Relaxed structures: Ga3Al3As3SbP2

In Ga3Al3As3SbP2, one Ga atom in 9 was replaced by Si, Zn or Sn. All runs used one cell of 36 atoms, in which the atoms and the lattice relaxed.

Si substituting for Ga in Ga3Al3As3SbP2 (P31m), 1 in 9, relaxed in r2SCAN (VASP):
36
Lattice="-6.0274 -3.433 6.5456 -6.0507 3.4934 -6.535 0.0406 -6.9364 -6.5456" pbc="T T T"
Al -6.01 -3.437 -9.726
P -6.014 -3.439 -7.346
Ga -1.968 -5.969 -6.532
Ga -5.863 -5.664 -6.528
Ga -10.192 -5.638 -6.536
Ga -8.027 -2.49 -6.533
Ga -4.173 -2.199 -6.526
Ga -5.849 1.284 -6.533
As -1.968 -5.828 -4.072
As -10.08 -5.702 -4.08
As -5.966 -5.716 -4.063
As -8.032 -2.345 -4.071
As -4.051 -2.27 -4.07
As -5.976 1.215 -4.071
Al -8.043 0.035 -3.502
Al -8.027 -6.887 -3.443
Al -1.995 -3.457 -3.449
Al -3.996 -6.899 -3.221
Al -10.047 -3.422 -3.181
Al -6.012 -3.421 -3.185
Al -4.034 0.004 -3.185
Sb -8.074 0.053 -0.853
Sb -8.034 -6.883 -0.811
P -3.997 -6.916 -0.831
Sb -1.989 -3.461 -0.797
P -10.048 -3.418 -0.801
P -5.987 -3.381 -0.773
P -4.056 -0.038 -0.773
Ga -5.833 -5.657 0.013
Ga -8.045 -2.437 0.018
Si -4.164 -2.204 -0.028
As -4.071 -2.258 2.383
As -5.956 -5.728 2.474
As -8.051 -2.321 2.482
Al -6.042 -3.436 3.324
P -6.027 -3.426 5.715

Zn substituting for Ga in Ga3Al3As3SbP2 (P31m), 1 in 9, relaxed in r2SCAN (VASP):
36
Lattice="-5.9954 -3.4773 6.5846 -5.9898 3.4582 -6.5895 -0.0137 -6.9308 -6.5846" pbc="T T T"
Al -6.005 -3.472 -9.807
P -5.999 -3.471 -7.409
Ga -2.023 -5.966 -6.582
Ga -10.152 -5.703 -6.582
Ga -5.82 -5.699 -6.588
Ga -7.997 -2.488 -6.582
Ga -4.158 -2.225 -6.574
Ga -5.85 1.231 -6.582
As -10.046 -5.765 -4.118
As -5.947 -5.76 -4.125
As -2.016 -5.834 -4.116
As -7.997 -2.374 -4.119
As -4.055 -2.285 -4.113
As -5.948 1.174 -4.119
Al -7.994 -6.949 -3.489
Al -2.002 -3.47 -3.462
Al -8.008 -0.002 -3.477
Al -4.005 -6.963 -3.209
Al -9.997 -3.48 -3.222
Al -6.005 -3.485 -3.205
Al -3.991 0.004 -3.205
Sb -7.993 -6.95 -0.841
P -4.003 -6.937 -0.811
P -9.995 -3.485 -0.825
P -5.986 -3.485 -0.83
Sb -2.029 -3.454 -0.825
Sb -7.974 -0.022 -0.832
P -3.981 -0.012 -0.83
Ga -5.847 -5.681 0.002
Ga -7.976 -2.526 -0.003
Zn -4.21 -2.195 0.018
As -5.957 -5.753 2.468
As -7.986 -2.385 2.46
As -4.048 -2.289 2.461
Al -5.974 -3.466 3.376
P -5.995 -3.48 5.773

Zn substituting for Ga in Ga3Al3As3SbP2 (P31m), 1 in 9, relaxed in PBEsol (VASP):
36
Lattice="-5.9885 -3.4728 6.5685 -5.9846 3.4552 -6.5742 -0.0133 -6.9226 -6.5685" pbc="T T T"
Al -5.998 -3.467 -9.779
P -5.992 -3.464 -7.387
Ga -2.023 -5.963 -6.569
Ga -10.143 -5.695 -6.572
Ga -5.809 -5.688 -6.58
Ga -7.984 -2.478 -6.573
Ga -4.152 -2.223 -6.563
Ga -5.847 1.223 -6.573
As -10.035 -5.757 -4.114
As -5.937 -5.752 -4.122
As -2.015 -5.83 -4.109
As -7.987 -2.371 -4.115
As -4.05 -2.282 -4.106
As -5.941 1.172 -4.115
Al -7.983 -6.941 -3.488
Al -8.002 0 -3.472
Al -1.997 -3.467 -3.449
Al -4 -6.954 -3.191
Al -9.986 -3.475 -3.211
Al -5.998 -3.48 -3.192
Al -3.987 0.004 -3.192
Sb -7.98 -6.943 -0.838
P -3.996 -6.926 -0.8
P -9.986 -3.481 -0.818
P -5.975 -3.476 -0.822
Sb -2.046 -3.439 -0.812
Sb -7.965 -0.022 -0.827
P -3.979 -0.018 -0.822
Ga -5.837 -5.67 -0.001
Ga -7.968 -2.529 -0.011
Zn -4.213 -2.188 0.018
As -7.977 -2.386 2.447
As -4.05 -2.282 2.444
As -5.948 -5.743 2.459
Al -5.968 -3.462 3.378
P -5.99 -3.479 5.769

Sn substituting for Ga in Ga3Al3As3SbP2 (P31m), 1 in 9, relaxed in r2SCAN (VASP):
36
Lattice="-6.0397 -3.5503 6.5974 -6.0152 3.4729 -6.6159 -0.0548 -7.0057 -6.5974" pbc="T T T"
Al -6.055 -3.525 -9.828
P -6.067 -3.512 -7.427
Ga -2.008 -5.979 -6.587
Ga -10.22 -5.829 -6.619
Ga -5.909 -5.73 -6.609
Ga -8.083 -2.577 -6.597
Ga -4.216 -2.258 -6.584
Ga -5.873 1.251 -6.597
As -10.134 -5.878 -4.137
As -6.014 -5.87 -4.146
As -2.051 -5.9 -4.119
As -8.078 -2.446 -4.134
As -4.115 -2.316 -4.096
As -5.984 1.181 -4.134
Al -8.077 -7.066 -3.5
Al -2.045 -3.511 -3.509
Al -7.993 -0.077 -3.47
Al -6.081 -3.583 -3.271
Al -4.001 0.02 -3.271
Al -4.053 -7.015 -3.205
Al -10.077 -3.582 -3.231
Sb -8.092 -7.057 -0.852
P -6.198 -3.71 -0.894
Sb -1.958 -3.561 -0.866
P -3.949 0.185 -0.894
P -4.055 -7.055 -0.815
P -10.095 -3.577 -0.83
Sb -7.98 -0.085 -0.833
Ga -5.929 -5.859 0.01
Ga -8.095 -2.605 -0.012
Sn -4.28 -2.221 -0.02
As -6.019 -5.861 2.478
As -8.027 -2.444 2.451
As -4.053 -2.351 2.636
Al -6.054 -3.57 3.392
P -6.021 -3.548 5.783

Sn substituting for Ga in Ga3Al3As3SbP2 (P31m), 1 in 9, relaxed in PBEsol (VASP):
36
Lattice="-6.0332 -3.5039 6.5988 -6.0285 3.4806 -6.6068 -0.0179 -6.9769 -6.5988" pbc="T T T"
Al -6.038 -3.485 -9.806
P -6.048 -3.486 -7.413
Ga -1.994 -5.964 -6.59
Ga -10.218 -5.746 -6.61
Ga -5.899 -5.7 -6.603
Ga -8.062 -2.561 -6.589
Ga -4.206 -2.23 -6.578
Ga -5.847 1.275 -6.589
As -2.02 -5.877 -4.126
As -10.115 -5.805 -4.134
As -5.993 -5.817 -4.141
As -8.069 -2.405 -4.132
As -4.097 -2.293 -4.1
As -5.986 1.204 -4.132
Al -8.059 -6.992 -3.487
Al -2.023 -3.49 -3.532
Al -8.001 -0.039 -3.475
Al -6.066 -3.527 -3.26
Al -4.013 0.03 -3.26
Al -4.029 -6.955 -3.196
Al -10.068 -3.52 -3.207
P -6.169 -3.61 -0.88
Sb -1.876 -3.575 -0.893
P -3.992 0.16 -0.88
Sb -8.074 -6.984 -0.839
P -4.038 -6.991 -0.812
P -10.072 -3.511 -0.814
Sb -8.022 -0.026 -0.836
Ga -5.9 -5.782 0.009
Ga -8.08 -2.533 -0.004
Sn -4.185 -2.242 -0.021
As -5.988 -5.803 2.473
As -8.026 -2.393 2.457
As -4.054 -2.318 2.632
Al -6.058 -3.525 3.403
P -6.031 -3.499 5.787
